Relaxed structures: Fe4PdNi5

In Fe4PdNi5, a fraction x of the Fe atoms was replaced by Mn. Every composition used one cell of 10 atoms with 4 of these sites, and the atoms and the lattice relaxed.

Fe4PdNi5 (Pmmm), spin-polarized, relaxed in BEEF-vdW (VASP):
{"group": "Pmmm", "cell": {"a": 2.581, "b": 3.562, "c": 12.99}, "sites": [["Fe", "2q", 0, 0, 0.096], ["Fe", "2q", 0, 0, 0.2931], ["Ni", "1f", 0.5, 0.5, 0], ["Ni", "2t", 0.5, 0.5, 0.1943], ["Ni", "2t", 0.5, 0.5, 0.3872], ["Pd", "1c", 0, 0, 0.5]]}

Fe4PdNi5 (Pmmm), spin-polarized, relaxed in HSE06 (our DFT code) (doubtful: it relaxed to a cell whose proportions differ from the given one's by over 8%):
{"group": "Pmmm", "cell": {"a": 2.701, "b": 3.382, "c": 13.215}, "sites": [["Fe", "2q", 0, 0, 0.0935], ["Fe", "2q", 0, 0, 0.2951], ["Ni", "1f", 0.5, 0.5, 0], ["Ni", "2t", 0.5, 0.5, 0.1955], ["Ni", "2t", 0.5, 0.5, 0.388], ["Pd", "1c", 0, 0, 0.5]]}

MnFe3PdNi5 (Pmm2), spin-polarized, relaxed in r2SCAN (our DFT code) (doubtful: it relaxed to a cell whose proportions differ from the given one's by over 8%):
{"group": "Pmm2", "cell": {"a": 2.643, "b": 3.363, "c": 13.323}, "sites": [["Fe", "1a", 0, 0, 0.3007], ["Fe", "1a", 0, 0, 0.7014], ["Fe", "1a", 0, 0, 0.8981], ["Mn", "1a", 0, 0, 0.0986], ["Ni", "1d", 0.5, 0.5, 0.2009], ["Ni", "1d", 0.5, 0.5, 0.3896], ["Ni", "1d", 0.5, 0.5, 0.6128], ["Ni", "1d", 0.5, 0.5, 0.8015], ["Ni", "1d", 0.5, 0.5, 0.9951], ["Pd", "1a", 0, 0, 0.5012]]}

Mn2Fe2PdNi5 (Pmmm), spin-polarized, relaxed in BEEF-vdW (VASP):
{"group": "Pmmm", "cell": {"a": 2.667, "b": 3.48, "c": 13.262}, "sites": [["Fe", "2q", 0, 0, 0.0933], ["Mn", "2q", 0, 0, 0.294], ["Ni", "1f", 0.5, 0.5, 0], ["Ni", "2t", 0.5, 0.5, 0.1911], ["Ni", "2t", 0.5, 0.5, 0.3879], ["Pd", "1c", 0, 0, 0.5]]}

Mn2Fe2PdNi5 (Pmmm), spin-polarized, relaxed in r2SCAN (our DFT code):
{"group": "Pmmm", "cell": {"a": 2.674, "b": 3.409, "c": 13.112}, "sites": [["Fe", "2q", 0, 0, 0.0926], ["Mn", "2q", 0, 0, 0.295], ["Ni", "1f", 0.5, 0.5, 0], ["Ni", "2t", 0.5, 0.5, 0.1912], ["Ni", "2t", 0.5, 0.5, 0.3904], ["Pd", "1c", 0, 0, 0.5]]}

Mn3FePdNi5 (Pmm2), spin-polarized, relaxed in r2SCAN (our DFT code) (doubtful: it relaxed to a cell whose proportions differ from the given one's by over 8%):
{"group": "Pmm2", "cell": {"a": 2.75, "b": 3.212, "c": 13.842}, "sites": [["Fe", "1a", 0, 0, 0.8997], ["Mn", "1a", 0, 0, 0.0975], ["Mn", "1a", 0, 0, 0.2992], ["Mn", "1a", 0, 0, 0.7022], ["Ni", "1d", 0.5, 0.5, 0.1965], ["Ni", "1d", 0.5, 0.5, 0.3918], ["Ni", "1d", 0.5, 0.5, 0.6112], ["Ni", "1d", 0.5, 0.5, 0.8067], ["Ni", "1d", 0.5, 0.5, 0.994], ["Pd", "1a", 0, 0, 0.5013]]}

Mn4PdNi5 (Pmmm), spin-polarized, relaxed in BEEF-vdW (VASP):
{"group": "Pmmm", "cell": {"a": 2.856, "b": 3.108, "c": 14.396}, "sites": [["Mn", "2q", 0, 0, 0.0994], ["Mn", "2q", 0, 0, 0.2984], ["Ni", "1f", 0.5, 0.5, 0], ["Ni", "2t", 0.5, 0.5, 0.1973], ["Ni", "2t", 0.5, 0.5, 0.3877], ["Pd", "1c", 0, 0, 0.5]]}
